Crystal record: Ti3Co20B6 (Fm-3m)

The starting structure is Materials Project mp-1193476.

VASP relaxed the atoms and the lattice in PBE, with PBE PAW potentials (B, Ti_pv, Co), a 520 eV cutoff, Gaussian smearing of 0.1 eV and 5×5×5 k-points along the computed cell's own vectors. The spins are collinear and spin–orbit coupling is left out, so no moment has an orbital part. An atom's moment is the part within a sphere round it, so the atoms' moments needn't add up to the cell's. In a test, such moments on V to Ni lay typically 0.2 to 0.4 μB from measured ordered moments.

Computing times, on virtual CPUs of a shared server
Method | k-points | Work | Runs | Total CPU time
PBE (VASP) | 5×5×5 | 1 cell of 29 atoms, relaxed | 2 | 60 min
A total includes any relaxation, mostly from another method's geometry, and further runs for band edges, spin states, other properties or references, whose cells and meshes can differ.

The PBE formation energy is against the pure elements, each relaxed by the same method, and has no fitted corrections. In a test on known compounds, such values lay typically 0.05 eV per atom from measured enthalpies, and over 0.18 in one case of ten. It doesn't show whether the crystal is stable against other compounds.

The crystal is cubic (Fm-3m). Its 29-atom cell in POSCAR format:
Ti3Co20B6
1.0
0 5.2389 5.2389
5.2389 0 5.2389
5.2389 5.2389 0
B Ti Co
6 3 20
Direct
0.7288 0.7288 0.2712
0.2712 0.7288 0.2712
0.7288 0.2712 0.2712
0.2712 0.2712 0.7288
0.7288 0.2712 0.7288
0.2712 0.7288 0.7288
0 0 0
0.75 0.75 0.75
0.25 0.25 0.25
0.6173 0.6173 0.1481
0.6173 0.1481 0.6173
0.1481 0.6173 0.6173
0.6173 0.6173 0.6173
0.3827 0.3827 0.8519
0.3827 0.8519 0.3827
0.8519 0.3827 0.3827
0.3827 0.3827 0.3827
0 0 0.3423
0.6577 0 0.3423
0 0.6577 0.3423
0.6577 0.3423 0
0 0.3423 0
0 0.3423 0.6577
0.3423 0.6577 0
0.3423 0 0.6577
0.3423 0 0
0 0 0.6577
0 0.6577 0
0.6577 0 0

Spin moments in μB, in the same order of atoms:
PBE: −0.06 −0.06 −0.06 −0.06 −0.06 −0.06 −0.37 −0.31 −0.31 0.54 0.54 0.54 0.54 0.54 0.54 0.54 0.54 1.08 1.08 1.08 1.08 1.08 1.08 1.08 1.08 1.08 1.08 1.08 1.08

Net spin moment of the 29-atom cell: PBE gives 15.58 μB
Formation energy: PBE gives −0.343 eV/atom
Volume: PBE gives 9.92 Å³ per atom

In PBE the state given has antiparallel spins that don't cancel, and no gap or one of under 0.1 eV. Its spins started with sizes of 2.5 μB on Co. The crystal was relaxed from a start with parallel spins. No other order was tried, so the true one is left open. The relaxation kept the symmetry of the atoms and their starting spins. Any distortions of under 0.02 Å were then averaged out.